Relaxed structures: Zr2TiGa2

Films of Zr2TiGa2 with (100) faces were cut to different thicknesses. Each has the bulk's composition, and bare surfaces. Indices refer to the conventional cell of the ordered crystal (P4/mbm). The in-plane lattice was held at the bulk's, and all atoms relaxed.

Zr2TiGa2 (P4/mbm), spin-polarized, relaxed in r2SCAN+D3(BJ)-ATM:
{"group": "P4/mbm", "cell": {"a": 7.038, "c": 3.793}, "sites": [["Ga", "4h", 0.1252, 0.3748, 0.5], ["Ti", "2b", 0, 0, 0.5], ["Zr", "4g", 0.177, 0.677, 0]]}

The (100) surface of Zr2TiGa2 (P4/mbm), 3.5 Å film, spin-polarized, relaxed in r2SCAN:
5
Lattice="7.0623 0 0 0 3.807 0 0 0 15.4574" pbc="T T F"
Ga 2.691 1.904 6.644
Zr 4.829 0 6.895
Ti 0 1.904 7.729
Zr 2.233 0 8.562
Ga 4.371 1.904 8.813

The (100) surface of Zr2TiGa2 (P4/mbm), 3.5 Å film, spin-polarized, relaxed in PBEsol:
5
Lattice="7.0075 0 0 0 3.7449 0 0 0 15.4574" pbc="T T F"
Ga 2.74 1.872 6.627
Zr 4.981 0 7.003
Ti 0 1.872 7.729
Zr 2.026 0 8.455
Ga 4.268 1.872 8.83

The (100) surface of Zr2TiGa2 (P4/mbm), 3.5 Å film, spin-polarized, relaxed in r2SCAN+D3(BJ)-ATM:
5
Lattice="7.0383 0 0 0 3.793 0 0 0 15.4574" pbc="T T F"
Ga 2.679 1.896 6.643
Zr 4.819 0 6.889
Ti 0 1.896 7.729
Zr 2.219 0 8.569
Ga 4.36 1.896 8.814

The (100) surface of Zr2TiGa2 (P4/mbm), 7.0 Å film, spin-polarized, relaxed in r2SCAN:
10
Lattice="7.0623 0 0 0 3.807 0 0 0 18.961" pbc="T T F"
Zr 4.864 0 6.68
Ga 2.7 1.904 6.73
Ti 6.985 1.904 7.724
Ga 4.404 1.904 8.668
Zr 2.234 0 8.87
Zr 5.766 0 10.091
Ga 0.873 1.904 10.293
Ti 3.454 1.904 11.237
Ga 6.231 1.904 12.231
Zr 1.333 0 12.281

The (100) surface of Zr2TiGa2 (P4/mbm), 7.0 Å film, spin-polarized, relaxed in PBEsol:
10
Lattice="7.0075 0 0 0 3.7449 0 0 0 18.961" pbc="T T F"
Zr 4.864 0 6.679
Ga 2.68 1.872 6.711
Ti 6.91 1.872 7.797
Ga 4.354 1.872 8.657
Zr 2.214 0 8.874
Zr 5.717 0 10.087
Ga 0.85 1.872 10.304
Ti 3.407 1.872 11.164
Zr 1.36 0 12.282
Ga 6.184 1.872 12.25

The (100) surface of Zr2TiGa2 (P4/mbm), 7.0 Å film, spin-polarized, relaxed in r2SCAN+D3(BJ)-ATM:
10
Lattice="7.0383 0 0 0 3.793 0 0 0 18.961" pbc="T T F"
Zr 4.852 0 6.68
Ga 2.687 1.896 6.73
Ti 6.964 1.896 7.728
Ga 4.387 1.896 8.666
Zr 2.225 0 8.871
Zr 5.745 0 10.09
Ga 0.868 1.896 10.295
Ti 3.444 1.896 11.233
Ga 6.206 1.896 12.231
Zr 1.333 0 12.281

The (100) surface of Zr2TiGa2 (P4/mbm), 10.5 Å film, spin-polarized, relaxed in r2SCAN:
15
Lattice="7.0623 0 0 0 3.807 0 0 0 22.4647" pbc="T T F"
Zr 4.833 0 6.655
Ga 2.667 1.904 6.722
Ti 6.994 1.904 7.691
Ga 4.392 1.904 8.638
Zr 2.218 0 8.866
Zr 5.777 0 10.03
Ga 0.874 1.904 10.326
Ti 3.531 1.904 11.232
Ga 6.189 1.904 12.139
Zr 1.285 0 12.435
Zr 4.845 0 13.598
Ga 2.67 1.904 13.827
Ti 0.068 1.904 14.774
Ga 4.395 1.904 15.743
Zr 2.229 0 15.81

The (100) surface of Zr2TiGa2 (P4/mbm), 10.5 Å film, spin-polarized, relaxed in PBEsol:
15
Lattice="7.0075 0 0 0 3.7449 0 0 0 22.4647" pbc="T T F"
Zr 4.873 0 6.665
Ga 2.71 1.872 6.711
Ti 6.955 1.872 7.794
Ga 4.362 1.872 8.671
Zr 2.234 0 8.858
Zr 5.795 0 9.994
Ga 0.924 1.872 10.359
Ti 3.504 1.872 11.232
Ga 6.084 1.872 12.106
Zr 1.212 0 12.471
Zr 4.774 0 13.607
Ga 2.645 1.872 13.794
Ti 0.052 1.872 14.67
Zr 2.134 0 15.8
Ga 4.297 1.872 15.753

The (100) surface of Zr2TiGa2 (P4/mbm), 10.5 Å film, spin-polarized, relaxed in r2SCAN+D3(BJ)-ATM:
15
Lattice="7.0383 0 0 0 3.793 0 0 0 22.4647" pbc="T T F"
Zr 4.826 0 6.659
Ga 2.66 1.896 6.725
Ti 6.974 1.896 7.7
Ga 4.376 1.896 8.643
Zr 2.211 0 8.874
Zr 5.756 0 10.035
Ga 0.871 1.896 10.329
Ti 3.519 1.896 11.232
Ga 6.167 1.896 12.136
Zr 1.282 0 12.43
Zr 4.828 0 13.591
Ga 2.663 1.896 13.821
Ti 0.064 1.896 14.765
Ga 4.379 1.896 15.74
Zr 2.212 0 15.806
